Relaxed structures: TiO2

Films of TiO2 with (010) faces were cut to different thicknesses. Each has the bulk's composition, and bare surfaces. The in-plane lattice was held at the bulk's, and all atoms relaxed.

TiO2 (Pbca), relaxed in PBEsol (GPAW):
{"group": "Pbca", "cell": {"a": 5.129, "b": 9.185, "c": 5.448}, "sites": [["O", "8c", 0.0354, 0.7302, 0.8902], ["O", "8c", 0.1845, 0.5104, 0.6485], ["Ti", "8c", 0.1378, 0.129, 0.9037]]}

The (010) surface of TiO2 (Pbca), 4.6 Å film, relaxed in PBEsol (GPAW):
12
Lattice="5.4479 0 0 0 5.1302 0 0 0 17.2205" pbc="T T F"
O 1.816 0.123 6.647
O 0.908 2.688 6.647
Ti 1.945 1.612 7.671
Ti 0.779 4.177 7.671
O 3.72 1.859 8.232
O 4.451 4.425 8.232
O 0.997 0.706 8.988
O 1.727 3.271 8.988
Ti 4.669 0.953 9.55
Ti 3.503 3.518 9.55
O 4.54 2.442 10.573
O 3.632 5.007 10.573

The (010) surface of TiO2 (Pbca), 9.2 Å film, relaxed in PBEsol (GPAW):
24
Lattice="5.4479 0 0 0 5.1302 0 0 0 21.8073" pbc="T T F"
O 1.904 0.263 6.493
O 0.82 2.828 6.493
Ti 1.945 1.745 7.511
Ti 0.779 4.31 7.511
O 0.796 0.975 8.642
O 3.561 1.65 8.63
O 1.928 3.54 8.642
O 4.611 4.216 8.63
Ti 4.764 0.698 9.787
Ti 3.408 3.263 9.787
O 4.856 2.364 10.723
O 3.316 4.929 10.723
O 2.132 2.364 11.085
O 0.592 4.929 11.085
Ti 2.04 0.698 12.02
Ti 0.684 3.263 12.02
O 3.52 0.975 13.166
O 0.837 1.65 13.177
O 4.652 3.54 13.166
O 1.887 4.216 13.177
Ti 4.669 1.745 14.296
Ti 3.503 4.31 14.296
O 4.628 0.263 15.314
O 3.544 2.828 15.314

The (010) surface of TiO2 (Pbca), 13.8 Å film, relaxed in PBEsol (GPAW):
36
Lattice="5.4479 0 0 0 5.1302 0 0 0 26.3941" pbc="T T F"
O 1.899 0.279 6.489
O 0.825 2.844 6.489
Ti 1.958 1.76 7.505
Ti 0.766 4.325 7.505
O 0.802 0.999 8.639
O 3.559 1.671 8.639
O 1.922 3.564 8.639
O 4.613 4.236 8.639
Ti 4.804 0.674 9.797
Ti 3.368 3.239 9.797
O 4.853 2.377 10.729
O 3.319 4.942 10.729
O 2.14 2.381 11.092
O 0.584 4.946 11.092
Ti 2.147 0.719 12.021
Ti 0.577 3.284 12.021
O 0.804 1.614 13.111
O 1.92 4.179 13.111
O 3.528 0.951 13.283
O 4.644 3.516 13.283
Ti 4.871 1.846 14.373
Ti 3.301 4.411 14.373
O 4.864 0.184 15.302
O 3.308 2.749 15.302
O 2.129 0.188 15.666
O 0.595 2.753 15.666
Ti 2.08 1.891 16.597
Ti 0.644 4.456 16.597
O 0.835 0.894 17.755
O 3.526 1.566 17.755
O 1.889 3.459 17.755
O 4.646 4.131 17.755
Ti 4.682 0.805 18.889
Ti 3.49 3.37 18.889
O 4.623 2.286 19.905
O 3.549 4.851 19.905
